Relaxed structures: Cd2PI

A uniaxial stress strained Cd2PI along [11-20]. Positive strain is tensile. Indices refer to the conventional cell of the ordered crystal (P3m1). The atoms and the rest of the lattice relaxed, so that the only stress is the imposed one.

Cd2PI (P3m1), +1% uniaxial strain along [11-20], relaxed in PBEsol (VASP):
{"group": "Cm", "cell": {"a": 7.492, "b": 4.392, "c": 7.552, "beta": 90.03}, "sites": [["Cd", "2a", 0.1672, 0.5, 0.5836], ["Cd", "2a", 0.333, 0, 0.9266], ["I", "2a", 0.1683, 0.5, 0.1366], ["P", "2a", 0.3315, 0, 0.6032]]}

Cd2PI (P3m1), +2% uniaxial strain along [11-20], relaxed in PBEsol (VASP):
{"group": "Cm", "cell": {"a": 7.451, "b": 4.436, "c": 7.542, "beta": 90.05}, "sites": [["Cd", "2a", 0.1676, 0.5, 0.5834], ["Cd", "2a", 0.3328, 0, 0.927], ["I", "2a", 0.1702, 0.5, 0.1365], ["P", "2a", 0.3294, 0, 0.6031]]}

Cd2PI (P3m1), +3% uniaxial strain along [11-20], relaxed in PBEsol (VASP):
{"group": "Cm", "cell": {"a": 7.412, "b": 4.479, "c": 7.53, "beta": 90.3}, "sites": [["Cd", "2a", 0.1662, 0.5, 0.5832], ["Cd", "2a", 0.334, 0, 0.9274], ["I", "2a", 0.1739, 0.5, 0.1364], ["P", "2a", 0.3258, 0, 0.603]]}

Cd2PI (P3m1), +3% uniaxial strain along [11-20], other dimensions held, relaxed in PBEsol (VASP):
{"group": "Cm", "cell": {"a": 7.532, "b": 4.479, "c": 7.562, "beta": 90.0}, "sites": [["Cd", "2a", 0.1673, 0.5, 0.4148], ["Cd", "2a", 0.3333, 0, 0.0729], ["I", "2a", 0.1699, 0.5, 0.866], ["P", "2a", 0.3295, 0, 0.3964]]}
